Hg5BeS5Se (Cm)

Hg5BeS5Se was built from Cd5ZnS5Se (Cm; itself made from CdS by substitution) by replacing Zn by Be, then replacing Cd by Hg.

The geometry is from r2SCAN (VASP, 450 eV cutoff) under symmetry constraints. Values from PBEsol (Quantum ESPRESSO) and the machine-learned potential PET-OMat-S follow a separate relaxation.

Computing times, on virtual CPUs of a shared Intel Xeon server
Method | k-points | One run
r2SCAN (VASP) | 7×7×3 | not given
r2SCAN (GPAW) | 7×7×3 | 14 min on 8 CPUs
PBEsol (Quantum ESPRESSO) | 7×7×3 | not given
r2SCAN+D3(BJ) (VASP) | 7×7×3 | not given
PET-OMat-S | n/a | under 1 s on 1 CPU
One run is the wall time to compute the 12-atom cell from scratch, at fixed geometry with those k-points, plus any analysis of its bands, orbitals and charges, which differs between methods.

Spin-orbit coupling is left out of the properties listed below, though the crystal holds Hg. The formation energy's elemental references include the S8 molecule.

The crystal is monoclinic, Cm (No. 8), with a = 15.237 Å, b = 4.042 Å, c = 9.851 Å, β = 105.6°. Its sites are S 2a (0.0023, 0, 0.329), 2a (0.9324, 0, 0.729), 2a (0.6536, 0, 0.696), 2a (0.5952, 0, 0.110), 2a (0.3178, 0, 0.003); Be 2a (0.1067, 0, 0.225); Se 2a (0.2490, 0, 0.375); Hg 2a (0.3921, 0, 0.266), 2a (0.0574, 0, 0.596), 2a (0.7724, 0, 0.560), 2a (0.7127, 0, 0.972), 2a (0.4544, 0, 0.893). Be has 3 S at 2.11 to 2.30 and 1 Se at 2.27 Å.

Property | r2SCAN | PBEsol | PET-OMat-S
Band gap (eV) | 0.23 | 0.00 | n/a
Formation energy (eV/atom) | −0.304 | −0.269 | −0.223
Volume per atom (Å³) | 24.35 | 23.71 | 25.07
Bulk modulus (GPa) | n/a | n/a | 51

The r2SCAN gap is so narrow that the bands may be crossed or inverted. In GPAW, r2SCAN gives a formation energy of −0.356 eV/atom.

At 0 K, PET-OMat-S finds no imaginary vibration in a supercell of 24 atoms.